Relaxed structures: MgZn5Se3Te3

One point defect at a time was put into MgZn5Se3Te3: Mg-on-Te antisite (next to 3 Mg and 1 Zn); Se interstitial; H interstitial. The perfect cell has 36 atoms. Its lattice was held, and the atoms relaxed.

A neutral Mg-on-Te antisite (next to 3 Mg and 1 Zn) in MgZn5Se3Te3 (P3m1), 36-atom cell, relaxed in PBEsol:
{"group": "P31m", "cell": {"a": 7.202, "c": 20.721}, "sites": [["Mg", "1a", 0, 0, 0.251], ["Mg", "3c", 0, 0.3068, 0.1571], ["Se", "1a", 0, 0, 0.5381], ["Se", "1a", 0, 0, 0.864], ["Se", "2b", "1/3", "2/3", 0.5444], ["Se", "2b", "1/3", "2/3", 0.8623], ["Se", "3c", 0, 0.3471, 0.3916], ["Te", "2b", "1/3", "2/3", 0.2217], ["Te", "3c", 0, 0.3302, 0.7041], ["Te", "3c", 0, 0.3353, 0.0254], ["Zn", "1a", 0, 0, 0.3673], ["Zn", "1a", 0, 0, 0.6551], ["Zn", "1a", 0, 0, 0.9805], ["Zn", "2b", "1/3", "2/3", 0.3547], ["Zn", "2b", "1/3", "2/3", 0.6607], ["Zn", "2b", "1/3", "2/3", 0.9785], ["Zn", "3c", 0, 0.3315, 0.8294], ["Zn", "3c", 0, 0.3417, 0.5088]]}

A neutral Se interstitial in MgZn5Se3Te3 (P3m1), 36-atom cell, relaxed in PBEsol:
37
Lattice="6.237 -3.601 0 -6.237 -3.601 0 0 0 -20.7209" pbc="T T T"
Zn 1.909 -5.767 -20.225
Zn -0.288 -2.371 -20.225
Zn 3.804 -2.196 -20.096
Se 1.936 -5.899 -17.791
Se -0.16 -2.328 -17.791
Se 3.959 -2.285 -17.697
Zn -2.233 -3.492 -17.051
Zn 1.907 -3.522 -17.051
Zn 6.08 -3.51 -17.135
Te -2.063 -3.609 -14.455
Te 2.094 -3.611 -14.455
Te 0.005 -0.003 -14.528
Zn -4.157 -2.426 -13.565
Zn 0.023 -2.388 -13.565
Zn 4.195 -2.422 -13.524
Se -4.047 -2.488 -11.153
Se 0.131 -2.453 -11.153
Se 4.301 -2.483 -11.09
Zn 2.179 -3.701 -10.482
Zn -1.943 -3.638 -10.482
Zn 0.171 -0.099 -10.383
Se 2.326 -3.797 -8.073
Se -1.785 -3.717 -8.073
Se 0.374 -0.216 -7.922
Zn 4.481 -2.587 -7.694
Zn 0.29 -2.688 -7.152
Zn -3.764 -2.508 -7.152
Te 3.916 -2.261 -5.207
Mg 0.014 -0.008 -4.699
Te 0.206 -2.682 -4.543
Te -3.811 -2.438 -4.543
Mg -1.843 -3.959 -3.264
Mg 2.507 -3.627 -3.264
Se 5.052 -2.917 -2.532
Te -2.361 -3.469 -0.525
Te 1.823 -3.423 -0.525
Te 5.96 -3.441 -0.111

A neutral H interstitial in MgZn5Se3Te3 (P3m1), 36-atom cell, spin-polarized, relaxed in PBEsol:
{"group": "P31m", "cell": {"a": 7.202, "c": 20.721}, "sites": [["H", "1a", 0, 0, 0.1345], ["Mg", "3c", 0, 0.7401, 0.1622], ["Se", "3c", 0, 0.3332, 0.865], ["Se", "3c", 0, 0.3345, 0.5394], ["Se", "3c", 0, 0.6701, 0.3864], ["Te", "3c", 0, 0.384, 0.2258], ["Te", "3c", 0, 0.6618, 0.03], ["Te", "3c", 0, 0.6668, 0.7036], ["Zn", "3c", 0, 0.3278, 0.9828], ["Zn", "3c", 0, 0.3336, 0.6569], ["Zn", "3c", 0, 0.336, 0.3512], ["Zn", "3c", 0, 0.6669, 0.8306], ["Zn", "3c", 0, 0.6686, 0.5044]]}
